Monoclinic Cd2GeO4 from first principles

Cd2GeO4 was built from Cd2SnO4 (C2/m) by replacing Sn by Ge.

Method
Structure relaxed by HSE06 in our DFT code. Also run on that structure: rSCAN (VASP). Relaxed separately: r2SCAN (our DFT code) and the machine-learned potential SevenNet-l3i5+D3(BJ).

Computing times, on virtual CPUs of a shared AMD EPYC server
Method | k-points | One run
HSE06 (our DFT code) | 8×5×8 | 42 s on 4 CPUs
r2SCAN (our DFT code) | 8×5×8 | 46 s on 1 CPU
rSCAN (VASP) | 8×5×8 | not given
r2SCANh (our DFT code) | 5×3×5 | 62 s on 1 CPU
SevenNet-l3i5+D3(BJ) | n/a | under 1 s on 1 CPU
One run is the wall time to compute the 7-atom cell from scratch, at fixed geometry with those k-points, plus any analysis of its bands, orbitals and charges, which differs between methods. Semilocal runs correct the energies, forces and stresses of r2SCANh (our DFT code) for a coarse k-mesh, and a single run's time leaves them out.

Structure
data_Cd2GeO4
_symmetry_space_group_name_H-M 'C2/m'
_symmetry_Int_Tables_number 12
_cell_length_a 10.71
_cell_length_b 3.079
_cell_length_c 5.637
_cell_angle_alpha 90
_cell_angle_beta 117.36
_cell_angle_gamma 90
loop_
_atom_site_label
_atom_site_fract_x
_atom_site_fract_y
_atom_site_fract_z
O1 0.1109 0 0.3596
O2 0.3854 0 0.0211
Cd1 0.3216 0 0.3308
Ge1 0 0 0

Cd has 4 O at 2.15 to 2.34 Å; Ge has 6 O at 1.82 to 2.01 Å.

Stability
At 0 K, HSE06 finds no imaginary vibration at the zone centre, though SevenNet-l3i5+D3(BJ) finds it unstable against strain.

Properties
Band gap (eV): HSE06 gives 1.96, r2SCAN gives 1.03, rSCAN gives 0.96
Formation energy (eV/atom): HSE06 gives −1.240, r2SCAN gives −1.408, SevenNet-l3i5+D3(BJ) gives −1.286
Volume per atom (Å³): HSE06 gives 11.79, r2SCAN gives 11.66, SevenNet-l3i5+D3(BJ) gives 11.95
Harmonic-mean electron mass (m_e): r2SCAN gives 0.182, rSCAN gives 0.188
Harmonic-mean hole mass (m_e): r2SCAN gives 1.81, rSCAN gives 1.56
Highest TO phonon at Γ (cm⁻¹): HSE06 gives 711, r2SCAN gives 696, SevenNet-l3i5+D3(BJ) gives 647

In HSE06 the gap is nearly direct.